Relaxed structures: CuZnO2

The amount of Ga in CuZnO2 was varied, by putting it in place of one Zn atom in cells of 36 and 16 atoms. In each cell the atoms and the lattice relaxed.

CuZnO2 (P3m1), relaxed in r2SCAN (VASP):
{"group": "P3m1", "cell": {"a": 3.193, "c": 5.258}, "sites": [["Cu", "1a", 0, 0, 0.504], ["O", "1a", 0, 0, 0.1185], ["O", "1b", "1/3", "2/3", 0.6179], ["Zn", "1b", "1/3", "2/3", 0.999]]}

CuZnO2 (P3m1), relaxed in LDA (CP2K):
{"group": "P3m1", "cell": {"a": 3.149, "c": 5.225}, "sites": [["Cu", "1a", 0, 0, 0.5007], ["O", "1a", 0, 0, 0.1212], ["O", "1b", "1/3", "2/3", 0.6204], ["Zn", "1b", "1/3", "2/3", 0.997]]}

Ga substituting for Zn in CuZnO2 (P3m1), 11.1% Ga, relaxed in r2SCAN (VASP):
{"group": "R3m", "cell": {"a": 9.602, "c": 15.757}, "sites": [["Cu", "9b", 0.1076, 0.5538, 0.0632], ["Cu", "9b", 0.1105, 0.221, 0.7237], ["Cu", "9b", 0.1109, 0.2217, 0.0571], ["Ga", "3a", 0, 0, 0.2236], ["O", "3a", 0, 0, 0.1031], ["O", "3a", 0, 0, 0.4245], ["O", "3a", 0, 0, 0.761], ["O", "9b", 0.1065, 0.213, 0.2583], ["O", "9b", 0.111, 0.2219, 0.593], ["O", "9b", 0.1111, 0.2222, 0.9281], ["O", "18c", 0.0016, 0.3344, 0.7607], ["Zn", "3a", 0, 0, 0.5532], ["Zn", "3a", 0, 0, 0.8882], ["Zn", "18c", 0.0009, 0.3342, 0.5551]]}

Ga substituting for Zn in CuZnO2 (P3m1), 11.1% Ga, relaxed in PBEsol (VASP):
{"group": "R3m", "cell": {"a": 9.566, "c": 15.756}, "sites": [["Cu", "9b", 0.1074, 0.5537, 0.0623], ["Cu", "9b", 0.1102, 0.2205, 0.7227], ["Cu", "9b", 0.1108, 0.2217, 0.057], ["Ga", "3a", 0, 0, 0.2236], ["O", "3a", 0, 0, 0.1031], ["O", "3a", 0, 0, 0.4241], ["O", "3a", 0, 0, 0.7615], ["O", "9b", 0.1067, 0.2134, 0.2593], ["O", "9b", 0.1108, 0.2217, 0.5938], ["O", "9b", 0.1111, 0.2222, 0.9293], ["O", "18c", 0.0018, 0.3342, 0.7607], ["Zn", "3a", 0, 0, 0.552], ["Zn", "3a", 0, 0, 0.8882], ["Zn", "18c", 0.0012, 0.3345, 0.5546]]}

Ga substituting for Zn in CuZnO2 (P3m1), 11.1% Ga, relaxed in LDA (CP2K):
{"group": "R3m", "cell": {"a": 9.462, "c": 15.674}, "sites": [["Cu", "9b", 0.1071, 0.5535, 0.0597], ["Cu", "9b", 0.1101, 0.2202, 0.7217], ["Cu", "9b", 0.1109, 0.2217, 0.0564], ["Ga", "3a", 0, 0, 0.2236], ["O", "3a", 0, 0, 0.1036], ["O", "3a", 0, 0, 0.4248], ["O", "3a", 0, 0, 0.763], ["O", "9b", 0.1073, 0.2146, 0.2603], ["O", "9b", 0.1106, 0.2212, 0.5943], ["O", "9b", 0.1109, 0.5555, 0.5965], ["O", "18c", 0.0019, 0.334, 0.7619], ["Zn", "3a", 0, 0, 0.5509], ["Zn", "3a", 0, 0, 0.8884], ["Zn", "18c", 0.0018, 0.3346, 0.5542]]}

Ga substituting for Zn in CuZnO2 (P3m1), 25% Ga, relaxed in r2SCAN (VASP):
16
Lattice="-1.6003 2.7796 5.2566 1.6071 -2.7758 5.2566 3.2064 5.5548 0.004" pbc="T T T"
O 1.608 0.924 2.027
O 3.202 3.7 2.065
Cu 0.004 0.011 2.522
Cu 1.586 2.767 2.521
O 1.667 2.814 4.715
O 3.206 5.491 4.71
Zn 1.625 0.92 5.275
Zn 0.006 3.725 5.275
Ga 3.21 3.705 5.251
Zn 1.595 6.476 5.315
O 3.207 3.704 7.153
O 1.608 0.932 7.284
Cu 0.015 0 7.779
Cu 1.602 2.777 7.848
O 1.621 2.788 9.913
O 3.154 5.588 9.967

Ga substituting for Zn in CuZnO2 (P3m1), 25% Ga, relaxed in PBEsol (VASP):
16
Lattice="-1.5954 2.7694 5.2512 1.6007 -2.7664 5.2512 3.1965 5.536 0.0031" pbc="T T T"
O 1.605 0.921 2.03
O 3.193 3.689 2.066
Cu 0.004 0.013 2.526
Cu 1.583 2.759 2.527
O 1.658 2.802 4.694
O 3.193 5.474 4.686
Ga 3.198 3.692 5.245
Zn 1.616 0.915 5.277
Zn 0.002 3.71 5.277
Zn 1.587 6.452 5.314
O 3.199 3.692 7.15
O 1.603 0.931 7.281
Cu 0.016 -0.001 7.777
Cu 1.601 2.77 7.845
O 1.612 2.776 9.887
O 3.144 5.566 9.938

Ga substituting for Zn in CuZnO2 (P3m1), 25% Ga, relaxed in LDA (CP2K):
16
Lattice="-1.5792 2.7378 5.2231 1.5814 -2.7365 5.2231 3.1608 5.4744 0.0013" pbc="T T T"
O 1.588 0.908 1.995
O 3.159 3.648 2.039
Cu 0.001 0.018 2.549
Cu 1.561 2.726 2.547
O 1.63 2.766 4.645
O 3.154 5.421 4.641
Ga 3.161 3.65 5.211
Zn 1.596 0.904 5.253
Zn 0 3.667 5.253
Zn 1.567 6.379 5.297
O 3.159 3.649 7.095
O 1.582 0.922 7.218
Cu 0.018 -0.007 7.772
Cu 1.586 2.74 7.822
O 1.591 2.744 9.827
O 3.112 5.496 9.864
